Relaxed structures: Mg2ZrTiNi4Bi4

In Mg2ZrTiNi4Bi4, every Ni atom was replaced by Pd or Pt. Each began in the structure of Mg2ZrTiNi4Bi4, and the atoms and the lattice relaxed within its symmetry.

Mg2ZrTiNi4Bi4 (I-4), relaxed in r2SCAN (VASP):
{"group": "I-4", "cell": {"a": 6.162, "c": 12.336}, "sites": [["Bi", "4e", 0, 0, 0.2447], ["Bi", "4f", 0, 0.5, 0.0045], ["Mg", "2a", 0, 0, 0], ["Mg", "2c", 0, 0.5, 0.25], ["Ni", "8g", 0.2314, 0.7449, 0.6275], ["Ti", "2d", 0, 0.5, 0.75], ["Zr", "2b", 0, 0, 0.5]]}

Mg2ZrTiPd4Bi4 (I-4), relaxed in PBEsol (VASP):
{"group": "I-4", "cell": {"a": 6.376, "c": 12.841}, "sites": [["Bi", "4e", 0, 0, 0.2459], ["Bi", "4f", 0, 0.5, 0.0052], ["Mg", "2a", 0, 0, 0], ["Mg", "2c", 0, 0.5, 0.25], ["Pd", "8g", 0.2343, 0.745, 0.6269], ["Ti", "2d", 0, 0.5, 0.75], ["Zr", "2b", 0, 0, 0.5]]}

Mg2ZrTiPt4Bi4 (I-4), relaxed in PBEsol (VASP):
{"group": "I-4", "cell": {"a": 6.406, "c": 12.866}, "sites": [["Bi", "4e", 0, 0, 0.2438], ["Bi", "4f", 0, 0.5, 0.0074], ["Mg", "2a", 0, 0, 0], ["Mg", "2c", 0, 0.5, 0.25], ["Pt", "8g", 0.2302, 0.7448, 0.6271], ["Ti", "2d", 0, 0.5, 0.75], ["Zr", "2b", 0, 0, 0.5]]}

Mg2ZrTiPt4Bi4 (I-4), held on the lattice of Mg2ZrTiNi4Bi4, relaxed in r2SCAN (VASP):
{"group": "I-4", "cell": {"a": 6.163, "c": 12.337}, "sites": [["Bi", "4e", 0, 0, 0.2446], ["Bi", "4f", 0, 0.5, 0.0079], ["Mg", "2a", 0, 0, 0], ["Mg", "2c", 0, 0.5, 0.25], ["Pt", "8g", 0.2362, 0.7437, 0.6271], ["Ti", "2d", 0, 0.5, 0.75], ["Zr", "2b", 0, 0, 0.5]]}

Mg2ZrTiPt4Bi4 (I-4), held on the lattice of Mg2ZrTiNi4Bi4, relaxed in PBEsol (VASP):
{"group": "I-4", "cell": {"a": 6.127, "c": 12.279}, "sites": [["Bi", "4e", 0, 0, 0.245], ["Bi", "4f", 0, 0.5, 0.0077], ["Mg", "2a", 0, 0, 0], ["Mg", "2c", 0, 0.5, 0.25], ["Pt", "8g", 0.2364, 0.7436, 0.6271], ["Ti", "2d", 0, 0.5, 0.75], ["Zr", "2b", 0, 0, 0.5]]}
